Tetragonal Mn4Ga5Sn from first principles

The starting structure is that of Ti2Ga3 (P4/m), with Ti replaced by Mn, and the Ga on one of its sites replaced by Sn.

VASP relaxed the atoms and the lattice in PBE, with PBE PAW potentials (Mn_pv, Ga_d, Sn_d), a 520 eV cutoff, Gaussian smearing of 0.1 eV and 4×4×4 k-points along the computed cell's own vectors. The spins are collinear and spin–orbit coupling is left out, so no moment has an orbital part. An atom's moment is the part within a sphere round it, so the atoms' moments needn't add up to the cell's. In a test, such moments on V to Ni lay typically 0.2 to 0.4 μB from measured ordered moments. In a test, a search of spin orders like the one below ended with antiparallel spins for three in four known antiferromagnets, and with parallel ones for seven in eight ferromagnets.

Computing times, on virtual CPUs of a shared server
Method | k-points | Work | Runs | Total CPU time
PBE (VASP) | 4×4×4 | 1 cell of 20 atoms, relaxed | 9 | 5.2 h
A total includes any relaxation, mostly from another method's geometry, and further runs for band edges, spin states, other properties or references, whose cells and meshes can differ.

The PBE formation energy is against the pure elements, each relaxed by the same method, and has no fitted corrections. In a test on known compounds, such values lay typically 0.05 eV per atom from measured enthalpies, and over 0.18 in one case of ten.

The crystal is tetragonal (P4/m). Its 20-atom cell in JSON:
{"lattice_angstrom": [[6.3664, 0.0, 0.0], [0.0, 6.3664, 0.0], [0.0, 0.0, 7.5493]], "species": ["Mn", "Mn", "Mn", "Mn", "Mn", "Mn", "Mn", "Mn", "Ga", "Ga", "Ga", "Ga", "Ga", "Ga", "Ga", "Ga", "Ga", "Ga", "Sn", "Sn"], "fractional": [[0.7011, 0.8812, 0.25], [0.1188, 0.7011, 0.25], [0.8812, 0.2989, 0.25], [0.2989, 0.1188, 0.25], [0.7011, 0.8812, 0.75], [0.1188, 0.7011, 0.75], [0.8812, 0.2989, 0.75], [0.2989, 0.1188, 0.75], [0.384, 0.833, 0.0], [0.833, 0.616, 0.0], [0.616, 0.167, 0.0], [0.167, 0.384, 0.0], [0.0, 0.0, 0.0], [0.384, 0.833, 0.5], [0.833, 0.616, 0.5], [0.616, 0.167, 0.5], [0.167, 0.384, 0.5], [0.0, 0.0, 0.5], [0.5, 0.5, 0.25], [0.5, 0.5, 0.75]]}

Spin moments in μB, in the same order of atoms:
PBE: 2.98 2.98 2.98 2.98 −2.98 −2.98 −2.98 −2.98 0.00 0.00 0.00 0.00 0.00 0.00 0.00 0.00 0.00 0.00 −0.07 0.07

Property | Method and value
Net spin moment of the 20-atom cell | PBE gives 0.00 μB
Formation energy | PBE gives 0.032 eV/atom
Volume | PBE gives 15.30 Å³ per atom

In PBE the state given has antiparallel spins that cancel, and no gap or one of under 0.1 eV. Its spins started with sizes of 4 μB on Mn. The cell was doubled to hold this order. The crystal was first relaxed from a start with parallel spins, and two other patterns of signs were then tried at that geometry. The lower lay 26 meV per atom of Mn below the first state, so it was relaxed in its turn and is the one given. The first had parallel spins, with a net moment of 21.88 μB for this cell. An order that wasn't tried may lie lower. The relaxation kept the symmetry of the atoms and their starting spins. Any distortions of under 0.02 Å were then averaged out.

As the formation energy is positive, the crystal is unstable against its elements in this method.